Relaxed structures: CdZnTe2

Biaxial strain was applied to CdZnTe2 in the (110) plane. Positive strain is tensile. Indices refer to the conventional cell of the ordered crystal (P-4m2). On the cubic axes of the simpler crystal in which Zn and Cd aren't told apart, (110) is of the type {100}. The atoms and the rest of the lattice relaxed, so that the only stress is the imposed one.

CdZnTe2 (P-4m2), -2.4% biaxial strain in the (110) plane, relaxed in PBEsol:
{"group": "C222", "cell": {"a": 6.108, "b": 6.443, "c": 6.163}, "sites": [["Cd", "2d", 0, 0, 0.5], ["Te", "4k", 0.25, 0.25, 0.2297], ["Zn", "2b", 0, 0.5, 0]]}

CdZnTe2 (P-4m2), -1.2% biaxial strain in the (110) plane, relaxed in PBEsol:
{"group": "C222", "cell": {"a": 6.183, "b": 6.351, "c": 6.239}, "sites": [["Cd", "2d", 0, 0, 0.5], ["Te", "4k", 0.25, 0.25, 0.2299], ["Zn", "2b", 0, 0.5, 0]]}

CdZnTe2 (P-4m2), +1.2% biaxial strain in the (110) plane, relaxed in PBEsol:
{"group": "C222", "cell": {"a": 6.163, "b": 6.333, "c": 6.39}, "sites": [["Cd", "2d", 0, 0, 0.5], ["Te", "4k", 0.25, 0.25, 0.7698], ["Zn", "2b", 0, 0.5, 0]]}

CdZnTe2 (P-4m2), +2.4% biaxial strain in the (110) plane, relaxed in PBEsol:
{"group": "C222", "cell": {"a": 6.066, "b": 6.409, "c": 6.466}, "sites": [["Cd", "2d", 0, 0, 0.5], ["Te", "4k", 0.25, 0.25, 0.7696], ["Zn", "2b", 0, 0.5, 0]]}

CdZnTe2 (P-4m2), +2.4% biaxial strain in the (110) plane, other dimensions held, relaxed in PBEsol:
{"group": "C222", "cell": {"a": 6.258, "b": 6.409, "c": 6.466}, "sites": [["Cd", "2d", 0, 0, 0.5], ["Te", "4k", 0.25, 0.25, 0.7694], ["Zn", "2b", 0, 0.5, 0]]}
